Crystal record: ZnCu3Sn3SiP8 (C2)

ZnCu3Sn3SiP8 was derived from ZnSnP2 (I-42d) by replacing 25% of the Sn by Si in an ordered pattern, then replacing 75% of the Zn by Cu in an ordered pattern.

VASP relaxed the cell in r2SCAN, with PBE PAW potentials (Si, P, Cu, Zn, Sn_d), a 500 eV cutoff, Gaussian smearing of 0.1 eV. That geometry also served for the hybrid HSE06 (VASP).

Computing times, on virtual CPUs of a shared Intel Xeon server
Method | k-points | One run
r2SCAN (VASP) | 5×5×4 | not given
r2SCAN (GPAW) | 5×5×4 | 20 min on 8 CPUs
HSE06 (VASP) | 6×6×4 | not given
One run is the wall time to compute the 16-atom cell from scratch, at fixed geometry with those k-points, plus any analysis of its bands, orbitals and charges, which differs between methods. HSE06 (VASP) takes its exact exchange from every second k-point along each axis.

The formation energy's elemental references include orthorhombic P. HSE06 tends to make a metal's bands too wide and its moments too large, so a GGA is often nearer to measurement. The density of states is a broadened average over interpolated bands, and can be 20% or more from the value at the Fermi level itself.

The crystal is monoclinic (C2). Its primitive cell in POSCAR format:
ZnCu3Sn3SiP8
1.0
6.7265 -0.0496 0.0232
2.2664 -6.3334 -0.0232
-0.026 -0.0366 -7.7128
P Zn Cu Si Sn
8 1 3 1 3
Direct
0.3606 0.3728 0.2702
0.898 0.8557 0.7728
0.3478 0.8947 0.012
0.8669 0.4038 0.498
0.8728 0.8606 0.2298
0.3557 0.398 0.7272
0.3947 0.8478 0.488
0.9038 0.3669 0.002
0.5008 0.0008 0.25
0.9982 0.4982 0.75
0.9927 0.0071 0.0046
0.5071 0.4927 0.4954
0.999 0.499 0.25
0.5022 0.0022 0.75
0.5003 0.4994 0.003
0.9994 0.0003 0.497

Method | Formation energy (eV/atom) | Volume per atom (Å³) | Density of states within 0.4 eV of E_F (states/eV per atom)
r2SCAN | −0.112 | 20.48 | 0.42
HSE06 | n/a | n/a | 0.35

It has no band gap in r2SCAN, and the states at the Fermi level are mainly P p and Cu d. It has none in HSE06 either.

At 0 K, the machine-learned potential PET-MAD-S 1.6 finds no imaginary vibration in a supercell of 64 atoms. Its r2SCAN energy of mixing from Zn4Sn3SiP8 and Cu4Sn3SiP8 in the C2 structure is +13 meV/atom.